Crystal record: Zn2CdSn3O6 (Cm)

Zn2CdSn3O6 was modelled from CdSnO2 (Cm; itself made from SnO by substitution) by replacing 66.7% of the Cd by Zn in an ordered pattern.

How was it computed?
We optimised the atoms and lattice with plane-wave PBEsol in VASP, keeping the symmetry. For comparison we relaxed it with the machine-learned potential SevenNet-l3i5+D3(BJ).

Computing times, on virtual CPUs of a shared server
Method | k-points | One run
PBEsol (VASP) | 5×5×5 | 3.2 min on 8 CPUs
SevenNet-l3i5+D3(BJ) | n/a | under 1 s on 1 CPU
One run is the wall time to compute the 12-atom cell from scratch, at fixed geometry with those k-points, plus any analysis of its bands, orbitals and charges, which differs between methods.

Where are the atoms?
The crystal is monoclinic (Cm). Its primitive cell in extended XYZ format, in Å:
12
Lattice="7.8565 -2.7177 -2.2058 7.8565 2.7177 -2.2058 -1.3692 0 5.1028" pbc="T T T"
O 10.469 -1.312 1.726
O 10.469 1.312 1.726
O 7.695 1.308 2.402
O 7.695 -1.308 2.402
O 6.551 -1.346 -1.767
O 6.551 1.346 -1.767
Zn 8.841 0 1.298
Zn 14.15 0 -0.145
Cd 2.799 0 0.203
Sn 13.337 0 -2.673
Sn 8.237 0 -1.309
Sn 3.612 0 2.742

What is known of its stability?
At 0 K, SevenNet-l3i5+D3(BJ) finds almost no stiffness against one strain. Its PBEsol energy of mixing from CdSnO2 and ZnSnO2 in the Cm structure is +10 meV/atom.

What does the calculation predict?
Band gap (eV): PBEsol gives 1.15
Formation energy (eV/atom): PBEsol gives −1.315, SevenNet-l3i5+D3(BJ) gives −1.220
Volume per atom (Å³): PBEsol gives 16.79, SevenNet-l3i5+D3(BJ) gives 17.21
Harmonic-mean electron mass (m_e): PBEsol gives 0.201
Harmonic-mean hole mass (m_e): PBEsol gives 0.34

In PBEsol the gap is direct; the valence edge is mainly O p.